Relaxed structures: Nd2CN2O2

In Nd2CN2O2, every Nd atom was replaced by Ce or Gd. Each began in the structure of Nd2CN2O2, and the atoms and the lattice relaxed within its symmetry.

Nd2CN2O2 (P-3m1), spin-polarized, relaxed in PBEsol (VASP):
{"group": "P-3m1", "cell": {"a": 3.832, "c": 8.222}, "sites": [["C", "1a", 0, 0, 0], ["N", "2c", 0, 0, 0.1503], ["Nd", "2d", "1/3", "2/3", 0.3183], ["O", "2d", "1/3", "2/3", 0.6031]]}

Gd2CN2O2 (P-3m1), held on the lattice of Nd2CN2O2, spin-polarized, relaxed in PBEsol (VASP):
{"group": "P-3m1", "cell": {"a": 3.832, "c": 8.223}, "sites": [["C", "1a", 0, 0, 0], ["Gd", "2d", "1/3", "2/3", 0.323], ["N", "2c", 0, 0, 0.1507], ["O", "2d", "1/3", "2/3", 0.6025]]}
